Relaxed structures: LaVO4

In LaVO4, one La atom in 4 was replaced by Ca or Y. All runs used one cell of 24 atoms, in which the atoms and the lattice relaxed.

LaVO4 (P21/c), relaxed in r2SCAN:
{"group": "P2_1/c", "cell": {"a": 6.723, "b": 7.291, "c": 8.399, "beta": 125.71}, "sites": [["La", "4e", 0.1757, 0.1564, 0.2781], ["O", "4e", 0.1113, 0.6562, 0.614], ["O", "4e", 0.1814, 0.0016, 0.7542], ["O", "4e", 0.3424, 0.6053, 0.0182], ["O", "4e", 0.3912, 0.2203, 0.1184], ["V", "4e", 0.3136, 0.6649, 0.1988]]}

Ca substituting for La in LaVO4 (P21/c), 1 in 4, spin-polarized, relaxed in r2SCAN:
24
Lattice="-6.7564 0.0554 0.0171 -1.8036 -0.0024 -6.7379 0.0599 -7.2711 -0.019" pbc="T T T"
O -6.338 -2.86 -6.594
O -6.423 -5.72 -6.007
O -1.624 -1.222 -5.935
V -7.425 -2.462 -5.359
La -4.054 -2.481 -5.217
O -4.139 -7.231 -5.049
O -1.812 -3.75 -5.027
Ca -1.825 -6.255 -4.914
V -5.341 -6.042 -4.725
O -4.562 -4.64 -4.136
O -6.347 -2.046 -4.09
O -6.377 -6.508 -3.475
O -2.021 -0.709 -3.22
O -2.152 -5.219 -2.687
O -4.038 -2.437 -2.6
V -3.12 -1.118 -2.017
La -6.567 -1.032 -1.808
O -4.235 -7.183 -1.651
O -6.71 -3.541 -1.73
La -4.441 -4.71 -1.547
V -1.122 -4.817 -1.384
O -0.204 -6.117 -0.772
O -2.058 -1.523 -0.745
O -2.25 -4.32 -0.223

Ca substituting for La in LaVO4 (P21/c), 1 in 4, spin-polarized, relaxed in PBEsol:
24
Lattice="-6.6919 0.053 0.0086 -1.7947 0.0121 -6.7035 0.0571 -7.2296 -0.0025" pbc="T T T"
O -6.272 -2.831 -6.57
O -6.379 -5.671 -5.975
O -1.628 -1.191 -5.906
V -7.363 -2.432 -5.334
La -4.022 -2.458 -5.189
O -4.095 -7.19 -5.02
O -1.814 -3.715 -4.992
Ca -1.82 -6.2 -4.872
V -5.295 -5.999 -4.695
O -4.513 -4.6 -4.105
O -6.278 -2.01 -4.074
O -6.324 -6.465 -3.439
O -1.992 -0.699 -3.205
O -2.158 -5.195 -2.66
O -4.02 -2.42 -2.585
V -3.093 -1.109 -2.003
La -6.5 -1.035 -1.807
O -6.639 -3.521 -1.727
O -4.211 -7.133 -1.615
La -4.405 -4.679 -1.534
V -1.116 -4.793 -1.37
O -0.197 -6.095 -0.76
O -2.028 -1.523 -0.736
O -2.242 -4.294 -0.205

Y substituting for La in LaVO4 (P21/c), 1 in 4, relaxed in r2SCAN:
24
Lattice="-6.698 0.0804 0.0112 -1.7934 0.0297 -6.7272 0.0871 -7.2114 0.0081" pbc="T T T"
O -6.282 -2.727 -6.627
O -6.424 -5.629 -5.919
O -1.614 -1.133 -5.882
V -7.343 -2.383 -5.36
La -3.999 -2.378 -5.233
O -1.765 -3.736 -5.054
O -3.973 -7.026 -5.015
Y -1.748 -6.163 -4.834
V -5.264 -5.917 -4.696
O -4.52 -4.515 -4.114
O -6.246 -1.958 -4.135
O -6.321 -6.385 -3.447
O -1.995 -0.698 -3.267
O -2.13 -5.245 -2.656
O -4.015 -2.398 -2.598
V -3.083 -1.094 -2.028
La -6.474 -1.059 -1.82
O -6.66 -3.531 -1.698
O -4.177 -7.122 -1.619
La -4.422 -4.667 -1.517
V -1.127 -4.821 -1.34
O -2.007 -1.519 -0.782
O -0.206 -6.1 -0.656
O -2.271 -4.303 -0.202

Y substituting for La in LaVO4 (P21/c), 1 in 4, relaxed in PBEsol:
24
Lattice="-6.642 0.0796 0.0053 -1.7842 0.0307 -6.6847 0.0861 -7.1696 0.0095" pbc="T T T"
O -6.217 -2.713 -6.593
O -6.383 -5.585 -5.893
O -1.611 -1.119 -5.851
V -7.286 -2.368 -5.332
La -3.972 -2.363 -5.2
O -3.936 -6.995 -4.989
O -1.766 -3.718 -5.018
Y -1.738 -6.126 -4.806
V -5.224 -5.881 -4.67
O -4.48 -4.482 -4.081
O -6.186 -1.94 -4.108
O -6.287 -6.349 -3.426
O -1.969 -0.692 -3.251
O -2.129 -5.215 -2.641
O -3.995 -2.388 -2.587
V -3.061 -1.087 -2.015
La -6.422 -1.053 -1.815
O -6.594 -3.506 -1.696
O -4.157 -7.074 -1.604
La -4.386 -4.638 -1.512
V -1.118 -4.795 -1.33
O -1.981 -1.519 -0.774
O -0.197 -6.076 -0.65
O -2.261 -4.278 -0.192
